Computed properties of TiTa2Cr (P4/mmm)

TiTa2Cr was modelled from TiV2Cr (P4/mmm) by replacing V by Ta.

Method
r2SCAN: meta-GGA DFT (our DFT code), gave the structure
HSE06: hybrid DFT (our DFT code), relaxed for itself
PBEsol: plane-wave DFT (our DFT code), relaxed for itself

Computing times, on virtual CPUs of a shared AMD EPYC server
Method | k-points | One run
r2SCAN (our DFT code) | 13×13×6 | 33 s on 1 CPU
r2SCAN (VASP) | 13×13×6 | not given
PBEsol (our DFT code) | 13×13×6 | 23 s on 1 CPU
rSCAN (GPAW) | 13×13×6 | not given
MS0 (VASP) | 13×13×6 | not given
N12-SX (VASP) | 10×10×6 | not given
HSE06 (our DFT code) | 11×11×5 | 27 s on 4 CPUs
RPA@r2SCAN (VASP) | n/a | not given
One run is the wall time to compute the 4-atom cell from scratch, at fixed geometry with those k-points, plus any analysis of its bands, orbitals and charges, which differs between methods. N12-SX (VASP) takes its exact exchange from every second k-point along each axis. The RPA's time for a cell covers about twenty starts of its program, on the primitive cell and several k-meshes, which count as one run.

The properties listed below are for a state with no moment on Cr. The Fermi velocity is from interpolated bands, which at times puts it 10 to 20% too low. HSE06 tends to make a metal's bands too wide and its moments too large, so a GGA is often nearer to measurement. The density of states is a broadened average over interpolated bands, and can be 20% or more from the value at the Fermi level itself.

Properties
Formation energy (eV/atom): r2SCAN gives 0.105, HSE06 gives 0.253, PBEsol gives 0.045
Volume per atom (Å³): r2SCAN gives 16.11, HSE06 gives 16.16, PBEsol gives 15.68
Density of states at E_F (states/eV per atom): r2SCAN gives 1.42, HSE06 gives 0.99, PBEsol gives 1.51
Highest phonon at Γ (cm⁻¹): r2SCAN gives 246, HSE06 gives 253, PBEsol gives 249
Mean Fermi velocity (10⁵ m/s): r2SCAN gives 3.5, HSE06 gives 4.0, PBEsol gives 3.5

It has no band gap in r2SCAN, and the states at the Fermi level are mainly Ta d, Cr d and Ti d. It has none in N12-SX or HSE06 either.

Stability
At 0 K, r2SCAN finds no imaginary vibration at the zone centre, though PBEsol finds almost no stiffness against one strain. In r2SCAN it is unstable against its elements. The RPA's numerical error is about 5 meV per atom in a crystal with a clear gap and 15 in one without, or at times three times that, so it doesn't resolve smaller differences. Its formation energies count from magnetic elements whose own energies can be 0.1 to 0.2 eV per atom off. In RPA@r2SCAN (VASP), at the r2SCAN geometry, this crystal's formation energy from the elements is 0.068 eV/atom.

Structure
The crystal is tetragonal (P4/mmm). Its primitive cell in extended XYZ format, in Å:
4
Lattice="3.109 0 0 0 3.109 0 0 0 6.6654" pbc="T T T"
Ti 0 0 0
Ta 1.554 1.554 1.834
Ta 1.554 1.554 4.831
Cr 0 0 3.333